Computed properties of Ir6Rh6Ti3Al (Fmm2)

Ir6Rh6Ti3Al was built from Pt3Cu3Al2 (Pmmm) by replacing Cu by Rh, then replacing Pt by Ir, then replacing 75% of the Al by Ti in an ordered pattern.

Structure relaxed by r2SCAN in our DFT code. Relaxed separately: the hybrid HSE06 (our DFT code) and PBEsol (our DFT code).

Computing times, on virtual CPUs of a shared AMD EPYC server
Method | k-points | One run
r2SCAN (our DFT code) | 6×6×6 | 3.5 min on 1 CPU
r2SCAN (GPAW) | 6×6×6 | not given
PBEsol (our DFT code) | 6×6×6 | 2.4 min on 1 CPU
HSE06 (our DFT code) | 6×6×6 | 1.8 min on 16 CPUs
One run is the wall time to compute the 16-atom cell from scratch, at fixed geometry with those k-points, plus any analysis of its bands, orbitals and charges, which differs between methods.

HSE06 tends to make a metal's bands too wide and its moments too large, so a GGA is often nearer to measurement. The density of states is a broadened average over interpolated bands, and can be 20% or more from the value at the Fermi level itself.

The crystal is orthorhombic (Fmm2). Its primitive cell in extended XYZ format, in Å:
16
Lattice="-3.8274 3.8369 0 3.8274 3.8369 0 0 -3.8369 -7.6552" pbc="T T T"
Ti -1.914 0 -5.665
Ti 1.914 0 -5.815
Ti 1.914 3.837 -1.918
Al -1.914 3.837 -1.927
Rh -1.914 1.927 -3.825
Rh 1.914 1.91 -3.825
Rh 0 -1.918 -5.734
Rh 0 1.918 -5.734
Rh 0 5.755 -1.918
Rh 0 1.918 -1.918
Ir -3.819 0 -7.654
Ir -0.008 0 -7.654
Ir -0.007 3.837 -3.826
Ir 0.007 0 -3.826
Ir -1.914 5.745 -0.001
Ir -1.914 1.928 -0.001

At 0 K, PBEsol finds no imaginary vibration at the zone centre. Its r2SCAN energy of mixing from Ir3Rh3Al2 and Ir3Rh3Ti2 in the Pmmm structure is −6 meV/atom.

Property | r2SCAN | HSE06 | PBEsol
Formation energy (eV/atom) | −0.663 | −0.761 | −0.619
Volume per atom (Å³) | 14.05 | 13.87 | 13.85
Bulk modulus (GPa) | n/a | n/a | 287
Density of states within 0.4 eV of E_F (states/eV per atom) | 0.78 | 0.56 | 0.82
Shear modulus (GPa) | n/a | n/a | 147
Debye temperature from elasticity (K) | n/a | n/a | 439

It has no band gap in r2SCAN, and the states at the Fermi level are mainly Ir d and Rh d. It has none in HSE06 either.